Relaxed structures: InSb

Films of InSb with (10-10) faces were cut to different thicknesses. Each has the bulk's composition, and bare surfaces. The in-plane lattice was held at the bulk's, and all atoms relaxed.

The (10-10) surface of InSb (P63mc), 4.0 Å film, relaxed in PBE (VASP):
4
Lattice="4.6803 0 0 0 7.6997 0 0 0 14.3455" pbc="T T F"
Sb 2.34 4.986 6.039
In 0 3.677 7.014
In 2.34 7.527 7.331
Sb 0 1.136 8.306

The (10-10) surface of InSb (P63mc), 8.1 Å film, relaxed in PBE (VASP):
8
Lattice="4.6803 0 0 0 7.6997 0 0 0 18.3821" pbc="T T F"
Sb 2.34 4.745 6.146
In 2.34 7.349 7.169
In 0 4.108 7.713
Sb 0 1.125 7.881
Sb 0 4.975 10.501
In 0 0.258 10.669
In 2.34 3.499 11.213
Sb 2.34 0.895 12.236

The (10-10) surface of InSb (P63mc), 12.1 Å film, relaxed in PBE (VASP):
12
Lattice="4.6803 0 0 0 7.6997 0 0 0 22.4187" pbc="T T F"
Sb 2.34 4.705 6.145
In 2.34 7.316 7.134
In 0 4.061 7.708
Sb 0 1.091 7.862
Sb 0 4.887 10.477
In 0 0.079 10.589
In 2.34 3.929 11.829
Sb 2.34 1.037 11.942
Sb 2.34 4.941 14.557
In 2.34 0.211 14.711
In 0 3.466 15.285
Sb 0 0.855 16.274

The (10-10) surface of InSb (P63mc), 16.1 Å film, relaxed in PBE (VASP):
16
Lattice="4.6803 0 0 0 7.6997 0 0 0 26.4553" pbc="T T F"
Sb 2.34 4.683 6.147
In 2.34 7.298 7.121
In 0 4.05 7.715
Sb 0 1.077 7.842
Sb 0 4.863 10.486
In 0 0.05 10.562
In 2.34 3.907 11.837
Sb 2.34 1.023 11.909
Sb 2.34 4.873 14.546
In 2.34 0.058 14.618
In 0 3.9 15.893
Sb 0 1.013 15.969
Sb 0 4.927 18.613
In 0 0.2 18.74
In 2.34 3.449 19.335
Sb 2.34 0.833 20.308
